Relaxed structures from a DFT study of P on Al's site in AlN (P63mc)

They can include metastable forms and reference structures, such as a clean host or a free molecule. Learned potentials proposed many of the starting structures, and made any amorphous part.

A periodic cell (Al31N32P, charge -2), relaxed in DD-RSH-CAM:
64
Lattice="7.7677 2.6908 -4.9791 -1.5535 8.0724 -4.9791 7.7677 2.6908 4.9791" pbc="T T T"
N 4.655 9.881 -8.059
N 7.767 9.903 -8.066
Al 3.096 8.985 -7.455
Al 6.208 8.993 -7.473
N 7.782 6.291 -5.731
N 4.638 6.276 -5.565
N 6.224 8.938 -5.579
N 9.33 8.898 -5.552
N 3.077 8.968 -5.559
N 10.874 11.584 -5.547
Al 6.226 7.121 -5.014
Al 3.094 7.194 -4.965
Al 4.64 9.824 -4.971
Al 7.794 9.804 -4.958
Al 10.86 9.826 -4.971
Al 12.392 12.59 -5.007
P 8.265 4.762 -4.855
Al 9.33 7.057 -4.944
N 1.562 4.504 -3.085
N 4.678 4.486 -3.099
N 6.248 7.146 -3.101
N 3.111 7.164 -3.067
N 12.377 7.212 -3.11
N 4.678 9.802 -3.111
N 7.767 9.834 -3.078
N 10.864 9.877 -3.068
N 13.94 9.898 -3.079
N 10.911 4.477 -3.03
N 9.319 7.199 -3.032
Al 3.118 3.604 -2.509
Al 1.551 6.272 -2.469
Al 4.679 6.265 -2.505
Al 10.876 6.28 -2.453
Al 3.136 8.963 -2.454
Al 6.217 8.954 -2.497
Al 9.32 8.982 -2.47
Al 12.412 8.972 -2.483
Al 6.207 3.585 -2.423
Al 9.357 3.599 -2.371
Al 7.791 6.295 -2.374
N 7.773 4.485 -2.252
N 1.6 0.915 -0.755
N 13.657 6.103 -0.787
N 3.142 3.615 -0.635
N 4.67 6.283 -0.605
N 10.794 6.289 -0.568
N 6.196 8.999 -0.596
N 9.304 9.02 -0.576
N 6.108 3.509 -0.513
N 9.43 3.503 -0.476
N 7.74 6.411 -0.479
Al 7.753 4.471 -0.254
Al 3.047 1.857 0.029
Al 4.646 4.49 0.003
Al 10.917 4.483 0.007
Al 12.421 7.138 -0.035
Al 6.177 7.226 0.02
Al 9.302 7.228 0.022
Al 7.732 9.921 -0.027
N 7.734 4.471 1.775
N 10.893 4.509 1.886
Al 9.291 3.601 2.343
Al 7.749 6.25 2.349
Al 6.181 3.566 2.432

A periodic cell (Al31N32P, charge -3, net moment 1 μB), relaxed in DD-RSH-CAM:
64
Lattice="7.7677 2.6908 -4.9791 -1.5535 8.0724 -4.9791 7.7677 2.6908 4.9791" pbc="T T T"
N 7.799 9.832 -8.022
N 4.653 9.885 -8.045
Al 3.095 8.987 -7.455
Al 6.211 8.985 -7.456
N 7.72 6.52 -5.711
N 4.627 6.296 -5.559
N 3.101 8.972 -5.555
N 6.182 9.006 -5.573
N 9.363 8.938 -5.543
N 10.913 11.605 -5.531
Al 9.266 7.091 -4.972
Al -0.024 7.188 -4.97
Al 3.084 7.194 -4.967
Al 6.211 7.182 -5.003
Al 7.789 9.825 -5.01
Al 4.633 9.857 -4.961
Al 10.872 9.852 -4.958
Al 12.442 12.645 -4.986
P 8.406 4.183 -4.686
N 1.57 4.489 -3.079
N 4.653 4.489 -3.088
N 3.11 7.176 -3.065
N 6.21 7.179 -3.084
N 9.309 7.175 -3.057
N 12.369 7.233 -3.113
N 4.687 9.833 -3.101
N 7.77 9.818 -3.133
N 10.854 9.879 -3.057
N 13.92 9.898 -3.093
N 10.973 4.493 -3.002
Al 3.1 3.583 -2.501
Al 9.327 3.623 -2.49
Al 4.667 6.275 -2.501
Al 10.881 6.285 -2.456
Al 6.22 8.976 -2.502
Al 9.309 8.968 -2.477
Al 12.407 8.985 -2.475
Al 6.179 3.585 -2.417
Al 1.569 6.253 -2.447
Al 7.757 6.324 -2.401
Al 3.164 8.975 -2.431
N 7.712 4.527 -2.312
N 1.798 0.757 -0.856
N 13.62 6.133 -0.792
N 3.092 3.585 -0.611
N 4.656 6.281 -0.604
N 10.788 6.296 -0.576
N 6.204 8.994 -0.607
N 9.319 8.973 -0.578
N 6.089 3.54 -0.512
N 9.408 3.536 -0.534
N 7.732 6.417 -0.502
Al 7.744 4.498 -0.265
Al 3.064 1.815 0.047
Al 4.608 4.493 0.006
Al 10.923 4.488 -0.035
Al 6.171 7.222 0.017
Al 9.296 7.207 0.034
Al 12.395 7.163 -0.03
N 7.745 4.49 1.794
N 10.908 4.51 1.846
Al 9.315 3.586 2.303
Al 6.181 3.595 2.437
Al 7.74 6.275 2.45

A periodic cell (Al31N32P, charge -4), relaxed in DD-RSH-CAM:
64
Lattice="7.7677 2.6908 -4.9791 -1.5535 8.0724 -4.9791 7.7677 2.6908 4.9791" pbc="T T T"
N 7.811 9.747 -7.965
N 4.648 9.872 -8.036
Al 3.08 8.981 -7.448
Al 6.21 8.953 -7.437
N 7.701 6.698 -5.794
N 4.618 6.291 -5.56
N 6.138 9.03 -5.563
N 9.39 8.943 -5.527
N 3.084 8.966 -5.548
N 10.921 11.597 -5.526
Al 9.244 7.09 -4.981
Al 3.066 7.188 -4.966
Al 6.198 7.207 -5.014
Al 7.784 9.811 -5.038
Al 4.603 9.863 -4.954
Al 12.454 12.65 -4.98
Al -0.054 7.249 -4.92
Al 10.879 9.852 -4.947
P 8.383 4.115 -4.606
N 7.762 9.807 -3.16
N 1.59 4.466 -3.1
N 4.651 4.479 -3.092
N 3.106 7.165 -3.063
N 6.205 7.171 -3.092
N 9.301 7.167 -3.058
N 12.354 7.232 -3.121
N 4.687 9.827 -3.1
N 13.887 9.886 -3.121
N 10.99 4.491 -2.987
N 10.844 9.873 -3.048
Al 3.097 3.559 -2.505
Al 9.319 3.578 -2.548
Al 4.662 6.267 -2.507
Al 10.878 6.274 -2.457
Al 6.225 8.977 -2.504
Al 9.289 8.97 -2.469
Al 12.396 8.977 -2.478
Al 6.176 3.573 -2.418
Al 1.573 6.209 -2.423
Al 7.752 6.303 -2.418
Al 3.168 8.971 -2.423
N 7.703 4.511 -2.29
N 1.801 0.742 -0.914
N 13.574 6.108 -0.816
N 3.071 3.57 -0.612
N 4.651 6.273 -0.615
N 10.775 6.298 -0.584
N 6.202 8.992 -0.611
N 9.303 8.974 -0.57
N 6.067 3.541 -0.512
N 9.407 3.527 -0.541
N 7.725 6.413 -0.513
Al 7.741 4.489 -0.278
Al 10.921 4.482 -0.059
Al 4.585 4.487 0
Al 6.165 7.223 0
Al 9.285 7.209 0.025
Al 12.383 7.157 -0.034
Al 3.006 1.787 0.058
N 7.73 4.495 1.781
N 10.913 4.503 1.818
Al 9.306 3.585 2.281
Al 6.171 3.593 2.427
Al 7.731 6.297 2.428

A periodic cell (Al31N32P, charge -1, atomic moments summing to 0.5 μB), relaxed in r2SCAN:
64
Lattice="7.7677 2.6908 -4.9791 -1.5535 8.0724 -4.9791 7.7677 2.6908 4.9791" pbc="T T T"
N 4.651 9.88 -8.039
N 7.781 9.868 -8.04
Al 3.103 8.972 -7.458
Al 6.213 8.98 -7.45
N 7.76 6.42 -5.679
N 4.657 6.292 -5.563
N 3.062 8.957 -5.563
N 6.191 8.994 -5.559
N 9.351 8.974 -5.556
N 10.916 11.681 -5.564
Al 4.702 4.502 -5.006
Al 3.1 7.179 -4.965
Al 6.242 7.172 -4.998
Al 9.279 7.163 -4.993
Al 4.623 9.843 -4.962
Al 7.783 9.832 -4.963
Al 10.883 9.881 -4.979
Al 12.475 12.576 -4.965
P 7.766 4.022 -4.919
N 1.596 4.505 -3.083
N 4.7 4.477 -3.1
N 10.844 4.472 -3.095
N 3.116 7.178 -3.068
N 6.221 7.171 -3.087
N 9.31 7.178 -3.077
N 12.387 7.196 -3.073
N 4.65 9.846 -3.084
N 7.759 9.842 -3.08
N 10.867 9.877 -3.078
N 13.946 9.893 -3.08
Al 3.122 3.6 -2.49
Al 1.565 6.274 -2.467
Al 4.681 6.275 -2.497
Al 10.853 6.275 -2.492
Al 3.103 8.974 -2.484
Al 6.206 8.96 -2.497
Al 9.316 8.973 -2.485
Al 12.421 8.984 -2.481
Al 6.212 3.579 -2.38
Al 9.328 3.572 -2.378
Al 7.767 6.318 -2.4
N 7.771 4.51 -2.278
N 14.017 6.274 -0.751
N 1.511 0.877 -0.745
N 3.078 3.587 -0.593
N 4.662 6.277 -0.596
N 10.906 6.286 -0.593
N 6.207 8.963 -0.607
N 9.322 9 -0.585
N 6.099 3.539 -0.482
N 9.437 3.534 -0.479
N 7.779 6.426 -0.499
Al 7.769 4.513 -0.258
Al 3.06 1.803 -0.024
Al 4.607 4.492 0.021
Al 10.925 4.495 0.023
Al 6.2 7.198 0.024
Al 9.35 7.215 0.023
Al 7.734 9.862 0.01
N 7.763 4.516 1.763
N 10.9 4.505 1.907
Al 6.231 3.614 2.321
Al 9.293 3.609 2.325
Al 7.77 6.286 2.439
